Magnetic moments of Ca3EuBi16 (Imm2)

The starting structure is that of Sr3CaSn16 (Imm2), with Ca replaced by Eu, Sn replaced by Bi, and Sr replaced by Ca.

Method
VASP relaxed the atoms and the lattice in PBE+U, with PBE PAW potentials (Ca_pv, Eu, Bi), a 520 eV cutoff, Gaussian smearing of 0.1 eV, U = 6 eV on Eu f and 5×5×5 k-points along the computed cell's own vectors. The spins are collinear and spin–orbit coupling is left out, so no moment has an orbital part. An atom's moment is the part within a sphere round it, so the atoms' moments needn't add up to the cell's.

Computing times, on virtual CPUs of a shared Intel Xeon server
Method | k-points | Work | Runs | Total CPU time
PBE+U (VASP) | 5×5×5 | 1 cell of 20 atoms, relaxed | 5 | 9 h
A total includes any relaxation, mostly from another method's geometry, and further runs for band edges, spin states, other properties or references, whose cells and meshes can differ.

The PBE+U formation energy is against the pure elements, each relaxed by the same method, and has no fitted corrections. In a test on known compounds, such values lay typically 0.05 eV per atom from measured enthalpies, and over 0.18 in one case of ten. It doesn't show whether the crystal is stable against other compounds.

Structure
The crystal is orthorhombic (Imm2). Its 20-atom cell in fractional coordinates:
a, b, c = 5.254, 11.568, 11.568 Å; α, β, γ = 79.12°, 76.88°, 103.12°
Ca 0.5 0.0995 0.0995
Ca 0.75 0.1496 0.6495
Ca 0.25 0.6495 0.1496
Eu 0 0.6032 0.6032
Bi 0.5 0.905 0.905
Bi 0 0.4037 0.4037
Bi 0.2531 0.8475 0.3412
Bi 0.7469 0.3412 0.8475
Bi 0.1185 0.9249 0.688
Bi 0.618 0.425 0.189
Bi 0.6371 0.8324 0.5581
Bi 0.1299 0.323 0.0632
Bi 0.8815 0.688 0.9249
Bi 0.382 0.189 0.425
Bi 0.8701 0.0632 0.323
Bi 0.3629 0.5581 0.8324
Bi 0.6263 0.6253 0.3726
Bi 0.1246 0.1243 0.8751
Bi 0.8754 0.8751 0.1243
Bi 0.3737 0.3726 0.6253

Spin moments in μB, in the same order of atoms:
PBE+U: 0.00 0.00 0.00 6.75 0.00 0.00 0.00 0.00 0.00 0.00 0.00 0.00 0.00 0.00 0.00 0.00 −0.01 0.00 0.00 −0.01

Results
Property | Method and value
Net spin moment of the 20-atom cell | PBE+U gives 7.09 μB
Formation energy | PBE+U gives −0.285 eV/atom
Volume | PBE+U gives 32.25 Å³ per atom

In PBE+U the state given has parallel spins, and no gap or one of under 0.1 eV. Its spins started with sizes of 7 μB on Eu. The crystal was relaxed from a start with parallel spins. No other order was tried, so the true one is left open. The relaxation kept the symmetry of the atoms and their starting spins. Any distortions of under 0.02 Å were then averaged out.